Relaxed structures: Zr3Cu2

In Zr3Cu2, every Zr atom was replaced by Ti or W. Each began in the structure of Zr3Cu2, and the atoms and the lattice relaxed within its symmetry.

Zr3Cu2 (I4/mmm), relaxed in rVV10 (VASP):
{"group": "I4/mmm", "cell": {"a": 3.3, "c": 17.417}, "sites": [["Cu", "4e", 0, 0, 0.2142], ["Zr", "2a", 0, 0, 0], ["Zr", "4e", 0, 0, 0.3772]]}

Zr3Cu2 (I4/mmm), relaxed in HSE12s+SOC (our DFT code):
{"group": "I4/mmm", "cell": {"a": 3.294, "c": 17.296}, "sites": [["Cu", "4e", 0, 0, 0.2146], ["Zr", "2a", 0, 0, 0], ["Zr", "4e", 0, 0, 0.377]]}

Zr3Cu2 (I4/mmm), relaxed in LDA (SIESTA):
{"group": "I4/mmm", "cell": {"a": 3.178, "c": 16.977}, "sites": [["Cu", "4e", 0, 0, 0.2154], ["Zr", "2a", 0, 0, 0], ["Zr", "4e", 0, 0, 0.3767]]}

Ti3Cu2 (I4/mmm), relaxed in rVV10 (VASP):
{"group": "I4/mmm", "cell": {"a": 3.109, "c": 15.645}, "sites": [["Cu", "4e", 0, 0, 0.2074], ["Ti", "2a", 0, 0, 0], ["Ti", "4e", 0, 0, 0.3871]]}

Ti3Cu2 (I4/mmm), relaxed in mBEEF (VASP):
{"group": "I4/mmm", "cell": {"a": 3.048, "c": 15.73}, "sites": [["Cu", "4e", 0, 0, 0.2085], ["Ti", "2a", 0, 0, 0], ["Ti", "4e", 0, 0, 0.3846]]}

Ti3Cu2 (I4/mmm), relaxed in r2SCAN+SOC (our DFT code):
{"group": "I4/mmm", "cell": {"a": 3.074, "c": 15.586}, "sites": [["Cu", "4e", 0, 0, 0.2087], ["Ti", "2a", 0, 0, 0], ["Ti", "4e", 0, 0, 0.3847]]}

Ti3Cu2 (I4/mmm), relaxed in HSE12s+SOC (our DFT code):
{"group": "I4/mmm", "cell": {"a": 3.069, "c": 15.848}, "sites": [["Cu", "4e", 0, 0, 0.2086], ["Ti", "2a", 0, 0, 0], ["Ti", "4e", 0, 0, 0.3855]]}

W3Cu2 (I4/mmm), relaxed in PBEsol (our DFT code):
{"group": "I4/mmm", "cell": {"a": 3.156, "c": 14.178}, "sites": [["Cu", "4e", 0, 0, 0.207], ["W", "2a", 0, 0, 0], ["W", "4e", 0, 0, 0.3952]]}

W3Cu2 (I4/mmm), relaxed in rVV10 (VASP):
{"group": "I4/mmm", "cell": {"a": 3.206, "c": 14.482}, "sites": [["Cu", "4e", 0, 0, 0.2068], ["W", "2a", 0, 0, 0], ["W", "4e", 0, 0, 0.3957]]}

W3Cu2 (I4/mmm), relaxed in mBEEF (VASP):
{"group": "I4/mmm", "cell": {"a": 3.143, "c": 14.15}, "sites": [["Cu", "4e", 0, 0, 0.2071], ["W", "2a", 0, 0, 0], ["W", "4e", 0, 0, 0.3962]]}

W3Cu2 (I4/mmm), relaxed in r2SCAN+SOC (our DFT code):
{"group": "I4/mmm", "cell": {"a": 3.155, "c": 14.35}, "sites": [["Cu", "4e", 0, 0, 0.2074], ["W", "2a", 0, 0, 0], ["W", "4e", 0, 0, 0.3947]]}

W3Cu2 (I4/mmm), relaxed in HSE12s+SOC (our DFT code):
{"group": "I4/mmm", "cell": {"a": 3.151, "c": 14.48}, "sites": [["Cu", "4e", 0, 0, 0.2073], ["W", "2a", 0, 0, 0], ["W", "4e", 0, 0, 0.3961]]}

W3Cu2 (I4/mmm), relaxed in HSE06 (our DFT code):
{"group": "I4/mmm", "cell": {"a": 3.162, "c": 14.334}, "sites": [["Cu", "4e", 0, 0, 0.2066], ["W", "2a", 0, 0, 0], ["W", "4e", 0, 0, 0.3962]]}

W3Cu2 (I4/mmm), relaxed in LDA (SIESTA):
{"group": "I4/mmm", "cell": {"a": 3.124, "c": 14.085}, "sites": [["Cu", "4e", 0, 0, 0.2073], ["W", "2a", 0, 0, 0], ["W", "4e", 0, 0, 0.3946]]}

Ti3Cu2 (I4/mmm), held on the lattice of Zr3Cu2, relaxed in r2SCAN (our DFT code):
{"group": "I4/mmm", "cell": {"a": 3.27, "c": 17.264}, "sites": [["Cu", "4e", 0, 0, 0.2096], ["Ti", "2a", 0, 0, 0], ["Ti", "4e", 0, 0, 0.3813]]}

Ti3Cu2 (I4/mmm), held on the lattice of Zr3Cu2, relaxed in PBEsol (our DFT code):
{"group": "I4/mmm", "cell": {"a": 3.225, "c": 17.163}, "sites": [["Cu", "4e", 0, 0, 0.2096], ["Ti", "2a", 0, 0, 0], ["Ti", "4e", 0, 0, 0.3824]]}

Ti3Cu2 (I4/mmm), held on the lattice of Zr3Cu2, relaxed in rVV10 (VASP):
{"group": "I4/mmm", "cell": {"a": 3.3, "c": 17.417}, "sites": [["Cu", "4e", 0, 0, 0.2064], ["Ti", "2a", 0, 0, 0], ["Ti", "4e", 0, 0, 0.3862]]}

Ti3Cu2 (I4/mmm), held on the lattice of Zr3Cu2, relaxed in mBEEF (VASP):
{"group": "I4/mmm", "cell": {"a": 3.266, "c": 17.127}, "sites": [["Cu", "4e", 0, 0, 0.2105], ["Ti", "2a", 0, 0, 0], ["Ti", "4e", 0, 0, 0.3815]]}

Ti3Cu2 (I4/mmm), held on the lattice of Zr3Cu2, relaxed in r2SCAN+SOC (our DFT code):
{"group": "I4/mmm", "cell": {"a": 3.268, "c": 17.281}, "sites": [["Cu", "4e", 0, 0, 0.2095], ["Ti", "2a", 0, 0, 0], ["Ti", "4e", 0, 0, 0.3815]]}

Ti3Cu2 (I4/mmm), held on the lattice of Zr3Cu2, relaxed in HSE12s+SOC (our DFT code):
{"group": "I4/mmm", "cell": {"a": 3.295, "c": 17.295}, "sites": [["Cu", "4e", 0, 0, 0.2065], ["Ti", "2a", 0, 0, 0], ["Ti", "4e", 0, 0, 0.3886]]}

Ti3Cu2 (I4/mmm), held on the lattice of Zr3Cu2, relaxed in HSE06 (our DFT code):
{"group": "I4/mmm", "cell": {"a": 3.29, "c": 17.231}, "sites": [["Cu", "4e", 0, 0, 0.2072], ["Ti", "2a", 0, 0, 0], ["Ti", "4e", 0, 0, 0.3859]]}

Ti3Cu2 (I4/mmm), held on the lattice of Zr3Cu2, relaxed in LDA (SIESTA):
{"group": "I4/mmm", "cell": {"a": 3.178, "c": 16.977}, "sites": [["Cu", "4e", 0, 0, 0.2099], ["Ti", "2a", 0, 0, 0], ["Ti", "4e", 0, 0, 0.3835]]}
